Relaxed structures: SnGeTi2O8

A uniaxial stress strained SnGeTi2O8 along [001]. Positive strain is tensile. Indices refer to the conventional cell of the ordered crystal (Pmmm). The atoms and the rest of the lattice relaxed, so that the only stress is the imposed one.

SnGeTi2O8 (Pmmm), -0.8% uniaxial strain along [001], relaxed in PBEsol:
{"group": "Pmmm", "cell": {"a": 2.991, "b": 6.483, "c": 6.519}, "sites": [["Ge", "1g", 0, 0.5, 0.5], ["O", "2o", 0.5, 0.1951, 0], ["O", "2p", 0.5, 0.3169, 0.5], ["O", "2q", 0, 0, 0.2946], ["O", "2r", 0, 0.5, 0.198], ["Sn", "1d", 0.5, 0, 0.5], ["Ti", "1a", 0, 0, 0], ["Ti", "1f", 0.5, 0.5, 0]]}

SnGeTi2O8 (Pmmm), +0.8% uniaxial strain along [001], relaxed in PBEsol:
{"group": "Pmmm", "cell": {"a": 2.975, "b": 6.532, "c": 6.588}, "sites": [["Ge", "1g", 0, 0.5, 0.5], ["O", "2m", 0, 0.2949, 0], ["O", "2n", 0, 0.1973, 0.5], ["O", "2s", 0.5, 0, 0.1947], ["O", "2t", 0.5, 0.5, 0.3173], ["Sn", "1f", 0.5, 0.5, 0], ["Ti", "1a", 0, 0, 0], ["Ti", "1d", 0.5, 0, 0.5]]}

SnGeTi2O8 (Pmmm), +1.6% uniaxial strain along [001], relaxed in PBEsol:
{"group": "Pmmm", "cell": {"a": 2.968, "b": 6.538, "c": 6.64}, "sites": [["Ge", "1g", 0, 0.5, 0.5], ["O", "2m", 0, 0.2951, 0], ["O", "2n", 0, 0.1969, 0.5], ["O", "2s", 0.5, 0, 0.1943], ["O", "2t", 0.5, 0.5, 0.3175], ["Sn", "1f", 0.5, 0.5, 0], ["Ti", "1a", 0, 0, 0], ["Ti", "1d", 0.5, 0, 0.5]]}

SnGeTi2O8 (Pmmm), +1.6% uniaxial strain along [001], other dimensions held, relaxed in PBEsol:
{"group": "Pmmm", "cell": {"a": 2.983, "b": 6.526, "c": 6.64}, "sites": [["Ge", "1g", 0, 0.5, 0.5], ["O", "2m", 0, 0.2953, 0], ["O", "2n", 0, 0.1968, 0.5], ["O", "2s", 0.5, 0, 0.1942], ["O", "2t", 0.5, 0.5, 0.3176], ["Sn", "1f", 0.5, 0.5, 0], ["Ti", "1a", 0, 0, 0], ["Ti", "1d", 0.5, 0, 0.5]]}
